Monoclinic SnSiSe4 from first principles

This crystal was derived from SnSiO4 (C2; itself made from SiO2 by substitution) by replacing O by Se.

How was it computed?
Structure relaxed by PBEsol in the program VASP. Also run on that structure: the hybrid HSE06@PBE (GPAW). Relaxed separately: the machine-learned potential MACE-MPA-0.

Computing times, on virtual CPUs of a shared server
Method | k-points | One run
PBEsol (VASP) | 4×4×2 | not given
r2SCAN (VASP) | 4×4×2 | not given
HSE06@PBE (GPAW) | 3×3×1 | 92 s on 4 CPUs
MACE-MPA-0 | n/a | under 1 s on 1 CPU
One run is the wall time to compute the 12-atom cell from scratch, at fixed geometry with those k-points, plus any analysis of its bands, orbitals and charges, which differs between methods.

An atom moved by 1.0 Å as the cell relaxed, so its bonds may not be those that it was built with. A machine-learned potential finds that this structure, once disturbed, distorts and gains at least 11 meV per atom.

Where are the atoms?
The crystal is monoclinic (C2). Its primitive cell in POSCAR format:
SnSiSe4
1.0
-5.8739 0.115 2.8931
5.8739 0.115 2.8931
0 10.8275 0.5615
Se Si Sn
8 2 2
Direct
0.2323 0.5743 0.1645
0.4963 0.1304 0.3754
0.8696 0.5037 0.6246
0.4257 0.7677 0.8355
0.5699 0.4301 0
0.4391 0.5609 0.5
0.0847 0.1207 0.7604
0.8793 0.9153 0.2396
0.4885 0.7949 0.3217
0.2051 0.5115 0.6783
0.792 0.4825 0.1986
0.5175 0.208 0.8014

What does the calculation predict?
Property | PBEsol | HSE06@PBE | MACE-MPA-0
Band gap (eV) | 0.95 | 1.79 | n/a
Formation energy (eV/atom) | −0.247 | n/a | −0.293
Volume per atom (Å³) | 30.60 | n/a | 33.18
Harmonic-mean electron mass (m_e) | 0.366 | n/a | n/a

In PBEsol the gap is direct; the valence edge is mainly Se p; the conduction edge is mainly Se p and Sn s. r2SCAN in the program VASP disagrees on the harmonic-mean electron mass, giving 0.460 m_e.

What is known of its stability?
At 0 K, local-orbital LDA in the program CP2K finds it unstable, with imaginary vibration at the zone centre (down to 32i cm⁻¹).